Crystal record: Ag3Cu3Sn2 (R3m)

The starting structure is that of Cu3Sn (Fm-3m), with 1/2 of the Cu replaced by Ag in one ordered arrangement.

Method
Structure relaxed by PBE in the program VASP. Relaxed separately: the machine-learned potential SevenNet-l3i5.

Computing times, on virtual CPUs of a shared server
Method | k-points | One run
PBE (VASP) | 9×9×9 | 4.7 min on 2 CPUs
LAK (VASP) | 9×9×9 | 4 min on 16 CPUs
SevenNet-l3i5 | n/a | under 1 s on 1 CPU
One run is the wall time to compute the 8-atom cell from scratch, at fixed geometry with those k-points, plus any analysis of its bands, orbitals and charges, which differs between methods.

A machine-learned potential finds that this structure, once disturbed, distorts and gains at least 22 meV per atom. The density of states is a broadened average over interpolated bands, and can be 20% or more from the value at the Fermi level itself.

Properties
Method | Formation energy (eV/atom) | Volume per atom (Å³) | Density of states at E_F (states/eV per atom)
PBE | 0.066 | 17.15 | 0.23
SevenNet-l3i5 | 0.053 | 17.05 | n/a

It has no band gap in PBE.

Stability
At 0 K, SevenNet-l3i5 finds it unstable, with imaginary vibration in a supercell of 64 atoms (down to 45i cm⁻¹). In PBE it is unstable against its elements.

Structure
data_Ag3Cu3Sn2
_symmetry_space_group_name_H-M 'R3m'
_symmetry_Int_Tables_number 160
_cell_length_a 4.594
_cell_length_b 4.594
_cell_length_c 22.52
_cell_angle_alpha 90
_cell_angle_beta 90
_cell_angle_gamma 120
loop_
_atom_site_label
_atom_site_fract_x
_atom_site_fract_y
_atom_site_fract_z
Cu1 0 0 0.1252
Cu2 0 0 0.3729
Cu3 0 0 0.8773
Ag1 0 0 0.7539
Ag2 0 0 0.2453
Ag3 0 0 0.6246
Sn1 0 0 0.0045
Sn2 0 0 0.4962